Relaxed structures: NbVO5

Biaxial strain was applied to NbVO5 in the (001) plane. Positive strain is tensile. Indices refer to the conventional cell of the ordered crystal (Cm). The atoms and the rest of the lattice relaxed, so that the only stress is the imposed one.

NbVO5 (Cm), relaxed in PBEsol (VASP):
{"group": "Cm", "cell": {"a": 12.301, "b": 3.701, "c": 3.98, "beta": 90.82}, "sites": [["Nb", "2a", 0.3523, 0.5, 0.9296], ["O", "2a", 0.0074, 0, 0.9994], ["O", "2a", 0.1499, 0, 0.4944], ["O", "2a", 0.1787, 0.5, 0.0062], ["O", "2a", 0.3094, 0, 0.9967], ["O", "2a", 0.3554, 0.5, 0.4817], ["V", "2a", 0.1468, 0, 0.0918]]}

NbVO5 (Cm), -1.2% biaxial strain in the (001) plane, relaxed in PBEsol (VASP):
{"group": "Cm", "cell": {"a": 12.153, "b": 3.657, "c": 4.029, "beta": 90.84}, "sites": [["Nb", "2a", 0.3528, 0.5, 0.9183], ["O", "2a", 0.0075, 0, 0.9993], ["O", "2a", 0.1494, 0, 0.497], ["O", "2a", 0.178, 0.5, 0.0083], ["O", "2a", 0.3096, 0, 0.9988], ["O", "2a", 0.3551, 0.5, 0.4782], ["V", "2a", 0.1475, 0, 0.1001]]}

NbVO5 (Cm), -2.4% biaxial strain in the (001) plane, relaxed in PBEsol (VASP):
{"group": "Cm", "cell": {"a": 12.005, "b": 3.612, "c": 4.095, "beta": 90.88}, "sites": [["Nb", "2a", 0.353, 0.5, 0.906], ["O", "2a", 0.0075, 0, 0.999], ["O", "2a", 0.1487, 0, 0.4988], ["O", "2a", 0.1775, 0.5, 0.0101], ["O", "2a", 0.31, 0, 0.0017], ["O", "2a", 0.3551, 0.5, 0.4753], ["V", "2a", 0.1481, 0, 0.109]]}

NbVO5 (Cm), -3.6% biaxial strain in the (001) plane, relaxed in PBEsol (VASP):
{"group": "Cm", "cell": {"a": 11.857, "b": 3.568, "c": 4.182, "beta": 90.98}, "sites": [["Nb", "2a", 0.353, 0.5, 0.8936], ["O", "2a", 0.0075, 0, 0.999], ["O", "2a", 0.1478, 0, 0.4986], ["O", "2a", 0.1771, 0.5, 0.0109], ["O", "2a", 0.3109, 0, 0.006], ["O", "2a", 0.3553, 0.5, 0.4742], ["V", "2a", 0.1484, 0, 0.1177]]}

NbVO5 (Cm), -3.6% biaxial strain in the (001) plane, other dimensions held, relaxed in PBEsol (VASP):
{"group": "Cm", "cell": {"a": 11.857, "b": 3.568, "c": 3.98, "beta": 90.79}, "sites": [["Nb", "2a", 0.353, 0.5, 0.9037], ["O", "2a", 0.0075, 0, 0.9976], ["O", "2a", 0.1493, 0, 0.5135], ["O", "2a", 0.1761, 0.5, 0.0091], ["O", "2a", 0.3101, 0, 0.0042], ["O", "2a", 0.3557, 0.5, 0.46], ["V", "2a", 0.1482, 0, 0.1119]]}
